HfTi2Nb3C6 (C2/m)

HfTi2Nb3C6 was modelled from HfTi2Nb3N6 (C2/m; itself made from NbN by substitution) by replacing N by C.

Method
PBEsol: plane-wave DFT (our DFT code), gave the structure
MACE-MPA-0: machine-learned potential, relaxed for itself

Computing times, on virtual CPUs of a shared Intel Xeon (Granite Rapids) server
Method | k-points | One run
PBEsol (our DFT code) | 10×5×10 | 1.8 min on 2 CPUs
LAK (VASP) | 10×5×10 | not given
MACE-MPA-0 | n/a | under 1 s on 1 CPU
One run is the wall time to compute the 12-atom cell from scratch, at fixed geometry with those k-points, plus any analysis of its bands, orbitals and charges, which differs between methods.

The density of states is a broadened average over interpolated bands, and can be 20% or more from the value at the Fermi level itself. The formation energy's elemental references include diamond-cubic C.

Structure
The crystal is monoclinic, C2/m (No. 12), with a = 13.626 Å, b = 3.135 Å, c = 6.265 Å, β = 103.1°. Its sites are C 4i (0.3332, 0, 0.412), 4i (0.0009, 0, 0.746), 4i (0.6704, 0, 0.082); Ti 4i (0.8322, 0, 0.165); Nb 2d (0, 1/2, 1/2), 4i (0.1689, 0, 0.334); Hf 2b (0, 1/2, 0).

Stability
At 0 K, MACE-MPA-0 finds no imaginary vibration in a supercell of 24 atoms.

Properties
Property | Method and value
Formation energy (eV/atom) | PBEsol gives −0.806, MACE-MPA-0 gives −0.754
Volume per atom (Å³) | PBEsol gives 10.86, MACE-MPA-0 gives 11.20
Bulk modulus (GPa) | MACE-MPA-0 gives 290
Density of states within 0.4 eV of E_F (states/eV per atom) | PBEsol gives 0.31

It has no band gap in PBEsol, and the states at the Fermi level are mainly Nb d, C p and Ti d.